LaCoGe (I41md)

This crystal was modelled from LaPtAs (I41md) by replacing Pt by Co, then replacing As by Ge.

How was it computed?
We optimised the atoms and lattice with plane-wave r2SCAN, keeping the symmetry. For comparison we relaxed it with PBEsol and the machine-learned potential SevenNet-l3i5.

Computing times, on virtual CPUs of a shared AMD EPYC server
Method | k-points | One run
r2SCAN | 10×10×10 | 2 min on 1 CPU
PBEsol | 10×10×10 | 59 s on 1 CPU
r2SCAN+rVV10 | 10×10×10 | 71 s on 1 CPU
HISS | 8×8×8 | 59 s on 8 CPUs
SevenNet-l3i5 | n/a | under 1 s on 1 CPU
PBEsol+DMFT (w2dynamics) | 8×8×8 | not given
One run is the wall time to compute the 6-atom cell from scratch, at fixed geometry with those k-points, plus any analysis of its bands, orbitals and charges, which differs between methods. DMFT's k-points and times are for primitive cells, which can have fewer atoms, and one run covers its bands and all the iterations of its loop.

The properties listed below are for a state with no moment on Co. The density of states is a broadened average over interpolated bands, and can be 20% or more from the value at the Fermi level itself.

Where are the atoms?
{"space_group": "I41md (No. 109)", "abc_angstrom": [4.281, 4.281, 13.668], "angles": [90, 90, 90], "sites": [["Ge", "4a", 0, 0, 0.4161], ["La", "4a", 0, 0, 0.9933], ["Co", "4a", 0, 0, 0.5904]]}

What does the calculation predict?
Property | r2SCAN | PBEsol | SevenNet-l3i5
Formation energy (eV/atom) | −0.495 | −0.563 | −0.572
Volume per atom (Å³) | 20.87 | 20.19 | 21.13
Bulk modulus (GPa) | 97 | 101 | 92
Density of states at E_F (states/eV per atom) | 0.71 | 0.82 | n/a
Shear modulus (GPa) | 31 | 27 | 15
Debye temperature from elasticity (K) | 252 | 236 | 177
Highest phonon at Γ (cm⁻¹) | n/a | 264 | 218

It has no band gap in r2SCAN, and the states at the Fermi level are mainly Co d and La d. Dynamical mean-field theory (PBEsol+DMFT in w2dynamics; U = 7.3 eV and J = 0.88 eV on Co d; no 4f states) describes the paramagnet at 600 K. Such results depend on U and J. The paramagnet is a Fermi liquid. It has a mass enhancement of 1.4 and no large unscreened d moment.

What is known of its stability?
At 0 K, PBEsol finds no imaginary vibration at the zone centre.